Relaxed structures: NpF3

In NpF3, every Np atom was replaced by La, Gd or Lu. Each began in the structure of NpF3, and the atoms and the lattice relaxed within its symmetry.

NpF3 (P63/m), spin-polarized, relaxed in PBEsol+U:
{"group": "P6_3/m", "cell": {"a": 6.187, "c": 3.841}, "sites": [["F", "6h", 0.0877, 0.4131, 0.75], ["Np", "2c", "1/3", "2/3", 0.25]]}

NpF3 (P63/m), spin-polarized, relaxed in HSEsol:
{"group": "P6_3/m", "cell": {"a": 6.157, "c": 3.81}, "sites": [["F", "6h", 0.0879, 0.4148, 0.75], ["Np", "2c", "1/3", "2/3", 0.25]]}

LaF3 (P63/m), relaxed in PBEsol:
{"group": "P6_3/m", "cell": {"a": 6.228, "c": 3.848}, "sites": [["F", "6h", 0.0862, 0.4127, 0.75], ["La", "2c", "1/3", "2/3", 0.25]]}

LaF3 (P63/m), relaxed in HSEsol:
{"group": "P6_3/m", "cell": {"a": 6.223, "c": 3.845}, "sites": [["F", "6h", 0.0865, 0.415, 0.75], ["La", "2c", "1/3", "2/3", 0.25]]}

GdF3 (P63/m), spin-polarized, relaxed in PBEsol:
{"group": "P6_3/m", "cell": {"a": 5.951, "c": 3.632}, "sites": [["F", "6h", 0.0853, 0.4065, 0.75], ["Gd", "2c", "1/3", "2/3", 0.25]]}

GdF3 (P63/m), spin-polarized, relaxed in r2SCAN:
{"group": "P6_3/m", "cell": {"a": 5.971, "c": 3.658}, "sites": [["F", "6h", 0.0856, 0.4065, 0.75], ["Gd", "2c", "1/3", "2/3", 0.25]]}

GdF3 (P63/m), spin-polarized, relaxed in HSEsol:
{"group": "P6_3/m", "cell": {"a": 5.941, "c": 3.629}, "sites": [["F", "6h", 0.0857, 0.4085, 0.75], ["Gd", "2c", "1/3", "2/3", 0.25]]}

LuF3 (P63/m), relaxed in PBEsol (doubtful):
{"group": "P6_3/m", "cell": {"a": 5.768, "c": 3.482}, "sites": [["F", "6h", 0.0846, 0.4034, 0.75], ["Lu", "2c", "1/3", "2/3", 0.25]]}

LuF3 (P63/m), relaxed in PBEsol+U:
{"group": "P6_3/m", "cell": {"a": 5.768, "c": 3.481}, "sites": [["F", "6h", 0.0846, 0.4034, 0.75], ["Lu", "2c", "1/3", "2/3", 0.25]]}

LuF3 (P63/m), relaxed in r2SCAN:
{"group": "P6_3/m", "cell": {"a": 5.771, "c": 3.495}, "sites": [["F", "6h", 0.0848, 0.4032, 0.75], ["Lu", "2c", "1/3", "2/3", 0.25]]}

LuF3 (P63/m), relaxed in HSEsol:
{"group": "P6_3/m", "cell": {"a": 5.75, "c": 3.474}, "sites": [["F", "6h", 0.0851, 0.405, 0.75], ["Lu", "2c", "1/3", "2/3", 0.25]]}

LuF3 (P63/m), held on the lattice of NpF3, relaxed in PBEsol:
{"group": "P6_3/m", "cell": {"a": 6.135, "c": 3.804}, "sites": [["F", "6h", 0.0798, 0.4297, 0.75], ["Lu", "2c", "1/3", "2/3", 0.25]]}

LuF3 (P63/m), held on the lattice of NpF3, relaxed in r2SCAN:
{"group": "P6_3/m", "cell": {"a": 6.193, "c": 3.847}, "sites": [["F", "6h", 0.0794, 0.4319, 0.75], ["Lu", "2c", "1/3", "2/3", 0.25]]}

LuF3 (P63/m), held on the lattice of NpF3, relaxed in HSEsol:
{"group": "P6_3/m", "cell": {"a": 6.158, "c": 3.81}, "sites": [["F", "6h", 0.0803, 0.4332, 0.75], ["Lu", "2c", "1/3", "2/3", 0.25]]}
